Relaxed structures: SnGe7

One point defect at a time was put into SnGe7: Sn vacancy; O interstitial. The perfect cell has 32 atoms. Its lattice was held, and the atoms relaxed.

A neutral O interstitial in SnGe7 (P-43m), 32-atom cell, relaxed in PBE:
33
Lattice="-5.8812 5.8812 5.8812 5.8812 -5.8812 5.8812 5.8812 5.8812 5.8812" pbc="T T T"
Ge 1.445 -1.441 1.483
Ge 0.023 0.067 2.923
Ge 2.875 2.888 2.896
Ge 1.462 1.488 4.444
Sn -1.489 4.397 4.434
Ge 5.91 -2.99 5.943
Ge 2.889 0.019 5.902
Ge 5.903 2.914 5.936
Ge 0.163 3.032 5.962
Ge -2.967 5.93 5.968
Ge 4.41 1.414 7.298
Ge 4.413 -4.394 7.361
Ge 7.285 -1.496 7.384
Ge 1.465 -1.442 7.371
Ge 1.545 4.502 7.366
Ge -1.187 1.691 7.556
Ge 2.876 2.799 8.681
Ge 5.9 0.05 8.8
Ge 8.727 2.888 8.77
Ge 0.012 5.94 8.758
Ge 2.874 8.77 8.776
Ge 0.139 0.071 8.896
Sn 4.398 4.271 10.158
Sn 10.273 -1.454 10.287
Ge 7.325 1.483 10.319
Sn -1.487 4.385 10.268
Ge 1.381 7.375 10.253
Ge 1.527 1.481 10.366
Ge 2.652 5.653 11.521
Ge 8.808 0.101 11.81
Ge 5.908 2.92 11.832
O 4.162 6.427 12.158
Ge 4.401 1.478 13.238
